Tetragonal Mn2Pt3Ni5 from first principles

The starting structure is that of NiPt (P4/mmm), with 2/5 of the Pt replaced by Mn in one ordered arrangement.

How was it computed?
We optimised the atoms and lattice with plane-wave PBEsol in our DFT code, keeping the symmetry. We then ran MS-B86bl (VASP) on the result. For comparison we relaxed it with the machine-learned potential SevenNet-0 and r2SCAN (VASP).

Computing times, on virtual CPUs of a shared AMD EPYC server
Method | k-points | One run
PBEsol (our DFT code) | 11×11×2 | 57 s on 2 CPUs
MS-B86bl (VASP) | 11×11×2 | not given
r2SCAN (VASP) | 11×11×2 | not given
HSE06 (our DFT code) | 10×10×2 | 3.4 min on 12 CPUs
SevenNet-0 | n/a | under 1 s on 1 CPU
PBEsol+DMFT (w2dynamics) | 14×14×2 | not given
One run is the wall time to compute the 10-atom cell from scratch, at fixed geometry with those k-points, plus any analysis of its bands, orbitals and charges, which differs between methods. DMFT's k-points and times are for primitive cells, which can have fewer atoms, and one run covers its bands and all the iterations of its loop.

The formation energy's elemental references include antiferromagnetic fcc Mn. MS-B86bl is a meta-GGA “made simple”, meant for molecules on metals. The density of states is a broadened average over interpolated bands, and can be 20% or more from the value at the Fermi level itself. Bulk Mn2Pt3Ni5 was computed with parallel spins. At its relaxed geometry under PBEsol, the lower of two antiparallel starts ends within 15 meV per magnetic atom, so the true order is left open.

Where are the atoms?
Tetragonal, P4/mmm (No. 123), with a = 2.685 Å, c = 17.107 Å
Mn 2g (0, 0, 0.1976)
Ni 2h (1/2, 1/2, 0.1054), 2h (1/2, 1/2, 0.2905), 1d (1/2, 1/2, 1/2)
Pt 1a (0, 0, 0), 2g (0, 0, 0.3967)

What does the calculation predict?
Property | Method and value
Formation energy (eV/atom) | PBEsol gives −0.028, SevenNet-0 gives −0.070
Bulk modulus (GPa) | PBEsol gives 205, SevenNet-0 gives 219
Density of states within 0.4 eV of E_F (states/eV per atom) | PBEsol gives 1.34, MS-B86bl gives 0.93, r2SCAN gives 0.82
Shear modulus (GPa) | PBEsol gives 74, SevenNet-0 gives 73

The hybrid HSE06 in our DFT code disagrees on the density of states within 0.4 eV of E_F, giving 0.39 states/eV per atom.

What is known of its stability?
At 0 K, PBEsol finds no imaginary vibration at the zone centre.